Relaxed structures: Mg2Cu3Ge

In Mg2Cu3Ge, one Mg atom in 12 was replaced by Li or Cd. All runs used one cell of 36 atoms, in which the atoms and the lattice relaxed.

Mg2Cu3Ge (P63/mmc), relaxed in HSE06:
{"group": "P6_3/mmc", "cell": {"a": 5.066, "c": 8.043}, "sites": [["Cu", "6h", 0.17, 0.3401, 0.75], ["Ge", "2a", 0, 0, 0], ["Mg", "4f", "1/3", "2/3", 0.061]]}

Mg2Cu3Ge (P63/mmc), relaxed in HSEsol:
{"group": "P6_3/mmc", "cell": {"a": 5.014, "c": 7.956}, "sites": [["Cu", "6h", 0.17, 0.3399, 0.75], ["Ge", "2a", 0, 0, 0], ["Mg", "4f", "1/3", "2/3", 0.0612]]}

Li substituting for Mg in Mg2Cu3Ge (P63/mmc), 1 in 12, relaxed in r2SCAN:
{"group": "P31m", "cell": {"a": 8.68, "c": 7.955}, "sites": [["Cu", "3c", 0, 0.1623, 0.252], ["Cu", "3c", 0, 0.5043, 0.7505], ["Cu", "6d", 0.1631, 0.8289, 0.7493], ["Cu", "6d", 0.1702, 0.5045, 0.2488], ["Ge", "3c", 0, 0.3296, 0.999], ["Ge", "3c", 0, 0.3341, 0.5], ["Li", "1a", 0, 0, 0.9439], ["Mg", "1a", 0, 0, 0.5731], ["Mg", "2b", "1/3", "2/3", 0.5622], ["Mg", "2b", "1/3", "2/3", 0.9378], ["Mg", "3c", 0, 0.668, 0.4368], ["Mg", "3c", 0, 0.6715, 0.0599]]}

Li substituting for Mg in Mg2Cu3Ge (P63/mmc), 1 in 12, relaxed in PBEsol:
{"group": "P31m", "cell": {"a": 8.658, "c": 7.921}, "sites": [["Cu", "3c", 0, 0.1623, 0.2521], ["Cu", "3c", 0, 0.5042, 0.7505], ["Cu", "6d", 0.1631, 0.8288, 0.7492], ["Cu", "6d", 0.1701, 0.5046, 0.2487], ["Ge", "3c", 0, 0.3294, 0.9989], ["Ge", "3c", 0, 0.334, 0.4999], ["Li", "1a", 0, 0, 0.944], ["Mg", "1a", 0, 0, 0.5751], ["Mg", "2b", "1/3", "2/3", 0.5624], ["Mg", "2b", "1/3", "2/3", 0.9374], ["Mg", "3c", 0, 0.668, 0.4364], ["Mg", "3c", 0, 0.672, 0.06]]}

Li substituting for Mg in Mg2Cu3Ge (P63/mmc), 1 in 12, relaxed in HSE06:
{"group": "P31m", "cell": {"a": 8.765, "c": 8.031}, "sites": [["Cu", "3c", 0, 0.163, 0.2518], ["Cu", "3c", 0, 0.504, 0.7504], ["Cu", "6d", 0.1637, 0.8296, 0.7493], ["Cu", "6d", 0.1696, 0.5042, 0.249], ["Ge", "3c", 0, 0.3307, 0.9991], ["Ge", "3c", 0, 0.3343, 0.5001], ["Li", "1a", 0, 0, 0.9463], ["Mg", "1a", 0, 0, 0.5708], ["Mg", "2b", "1/3", "2/3", 0.5603], ["Mg", "2b", "1/3", "2/3", 0.9399], ["Mg", "3c", 0, 0.6682, 0.4387], ["Mg", "3c", 0, 0.6728, 0.0576]]}

Li substituting for Mg in Mg2Cu3Ge (P63/mmc), 1 in 12, relaxed in HSEsol:
{"group": "P31m", "cell": {"a": 8.672, "c": 7.944}, "sites": [["Cu", "3c", 0, 0.4962, 0.2496], ["Cu", "3c", 0, 0.8369, 0.7482], ["Cu", "6d", 0.1638, 0.3343, 0.2507], ["Cu", "6d", 0.1694, 0.6653, 0.751], ["Ge", "3c", 0, 0.6658, 0.4999], ["Ge", "3c", 0, 0.6694, 0.001], ["Li", "1a", 0, 0, 0.0538], ["Mg", "1a", 0, 0, 0.4283], ["Mg", "2b", "1/3", "2/3", 0.0603], ["Mg", "2b", "1/3", "2/3", 0.4395], ["Mg", "3c", 0, 0.3272, 0.9422], ["Mg", "3c", 0, 0.3318, 0.5616]]}

Cd substituting for Mg in Mg2Cu3Ge (P63/mmc), 1 in 12, relaxed in r2SCAN:
{"group": "P31m", "cell": {"a": 8.703, "c": 7.97}, "sites": [["Cd", "1a", 0, 0, 0.9311], ["Cu", "3c", 0, 0.163, 0.2497], ["Cu", "3c", 0, 0.5041, 0.7495], ["Cu", "6d", 0.1638, 0.8286, 0.7501], ["Cu", "6d", 0.171, 0.5038, 0.2508], ["Ge", "3c", 0, 0.3327, 0.5002], ["Ge", "3c", 0, 0.3395, 0.0008], ["Mg", "1a", 0, 0, 0.5634], ["Mg", "2b", "1/3", "2/3", 0.5627], ["Mg", "2b", "1/3", "2/3", 0.9383], ["Mg", "3c", 0, 0.6663, 0.437], ["Mg", "3c", 0, 0.6706, 0.0622]]}

Cd substituting for Mg in Mg2Cu3Ge (P63/mmc), 1 in 12, relaxed in PBEsol:
{"group": "P31m", "cell": {"a": 8.678, "c": 7.936}, "sites": [["Cd", "1a", 0, 0, 0.9319], ["Cu", "3c", 0, 0.1629, 0.2497], ["Cu", "3c", 0, 0.5041, 0.7494], ["Cu", "6d", 0.1637, 0.8287, 0.7501], ["Cu", "6d", 0.171, 0.5038, 0.2507], ["Ge", "3c", 0, 0.3326, 0.5002], ["Ge", "3c", 0, 0.3388, 0.0006], ["Mg", "1a", 0, 0, 0.5645], ["Mg", "2b", "1/3", "2/3", 0.563], ["Mg", "2b", "1/3", "2/3", 0.938], ["Mg", "3c", 0, 0.6663, 0.4367], ["Mg", "3c", 0, 0.6706, 0.0623]]}

Cd substituting for Mg in Mg2Cu3Ge (P63/mmc), 1 in 12, relaxed in HSE06:
{"group": "P31m", "cell": {"a": 8.786, "c": 8.042}, "sites": [["Cd", "1a", 0, 0, 0.9335], ["Cu", "3c", 0, 0.1636, 0.2497], ["Cu", "3c", 0, 0.5035, 0.7493], ["Cu", "6d", 0.1643, 0.8292, 0.7501], ["Cu", "6d", 0.1703, 0.5033, 0.2508], ["Ge", "3c", 0, 0.3323, 0.5001], ["Ge", "3c", 0, 0.3393, 0.0006], ["Mg", "1a", 0, 0, 0.5625], ["Mg", "2b", "1/3", "2/3", 0.561], ["Mg", "2b", "1/3", "2/3", 0.9399], ["Mg", "3c", 0, 0.6662, 0.4387], ["Mg", "3c", 0, 0.6704, 0.0606]]}

Cd substituting for Mg in Mg2Cu3Ge (P63/mmc), 1 in 12, relaxed in HSEsol:
{"group": "P31m", "cell": {"a": 8.692, "c": 7.954}, "sites": [["Cd", "1a", 0, 0, 0.0662], ["Cu", "3c", 0, 0.4967, 0.2507], ["Cu", "3c", 0, 0.8364, 0.7506], ["Cu", "6d", 0.1642, 0.3347, 0.2497], ["Cu", "6d", 0.1702, 0.667, 0.7494], ["Ge", "3c", 0, 0.6613, 0.9994], ["Ge", "3c", 0, 0.6677, 0.4999], ["Mg", "1a", 0, 0, 0.4368], ["Mg", "2b", "1/3", "2/3", 0.0602], ["Mg", "2b", "1/3", "2/3", 0.4388], ["Mg", "3c", 0, 0.3295, 0.9394], ["Mg", "3c", 0, 0.3338, 0.5615]]}
